Relaxed structures: CsCdP

In CsCdP, every Cs atom was replaced by K or Rb. Each began in the structure of CsCdP, and the atoms and the lattice relaxed within its symmetry.

CsCdP (P-6m2), relaxed in PBEsol+D3(BJ) (GPAW):
{"group": "P-6m2", "cell": {"a": 4.334, "c": 5.521}, "sites": [["Cd", "1d", "1/3", "2/3", 0.5], ["Cs", "1a", 0, 0, 0], ["P", "1f", "2/3", "1/3", 0.5]]}

CsCdP (P-6m2), relaxed in rSCAN (GPAW):
{"group": "P-6m2", "cell": {"a": 4.42, "c": 5.789}, "sites": [["Cd", "1d", "1/3", "2/3", 0.5], ["Cs", "1a", 0, 0, 0], ["P", "1f", "2/3", "1/3", 0.5]]}

KCdP (P-6m2), relaxed in PBEsol (Quantum ESPRESSO):
{"group": "P-6m2", "cell": {"a": 4.344, "c": 5.044}, "sites": [["Cd", "1d", "1/3", "2/3", 0.5], ["K", "1a", 0, 0, 0], ["P", "1f", "2/3", "1/3", 0.5]]}

KCdP (P-6m2), relaxed in PBEsol+D3(BJ) (GPAW):
{"group": "P-6m2", "cell": {"a": 4.297, "c": 4.853}, "sites": [["Cd", "1d", "1/3", "2/3", 0.5], ["K", "1a", 0, 0, 0], ["P", "1f", "2/3", "1/3", 0.5]]}

KCdP (P-6m2), relaxed in rSCAN (GPAW):
{"group": "P-6m2", "cell": {"a": 4.37, "c": 5.088}, "sites": [["Cd", "1d", "1/3", "2/3", 0.5], ["K", "1a", 0, 0, 0], ["P", "1f", "2/3", "1/3", 0.5]]}

RbCdP (P-6m2), relaxed in PBEsol+D3(BJ) (GPAW):
{"group": "P-6m2", "cell": {"a": 4.318, "c": 5.158}, "sites": [["Cd", "1d", "1/3", "2/3", 0.5], ["P", "1f", "2/3", "1/3", 0.5], ["Rb", "1a", 0, 0, 0]]}

RbCdP (P-6m2), relaxed in rSCAN (GPAW):
{"group": "P-6m2", "cell": {"a": 4.398, "c": 5.4}, "sites": [["Cd", "1d", "1/3", "2/3", 0.5], ["P", "1f", "2/3", "1/3", 0.5], ["Rb", "1a", 0, 0, 0]]}

RbCdP (P-6m2), held on the lattice of CsCdP, relaxed in HSE06 (VASP):
{"group": "P-6m2", "cell": {"a": 4.436, "c": 5.802}, "sites": [["Cd", "1d", "1/3", "2/3", 0.5], ["P", "1f", "2/3", "1/3", 0.5], ["Rb", "1a", 0, 0, 0]]}

RbCdP (P-6m2), held on the lattice of CsCdP, relaxed in PBEsol+D3(BJ) (GPAW):
{"group": "P-6m2", "cell": {"a": 4.334, "c": 5.521}, "sites": [["Cd", "1d", "1/3", "2/3", 0.5], ["P", "1f", "2/3", "1/3", 0.5], ["Rb", "1a", 0, 0, 0]]}

RbCdP (P-6m2), held on the lattice of CsCdP, relaxed in rSCAN (GPAW):
{"group": "P-6m2", "cell": {"a": 4.42, "c": 5.789}, "sites": [["Cd", "1d", "1/3", "2/3", 0.5], ["P", "1f", "2/3", "1/3", 0.5], ["Rb", "1a", 0, 0, 0]]}
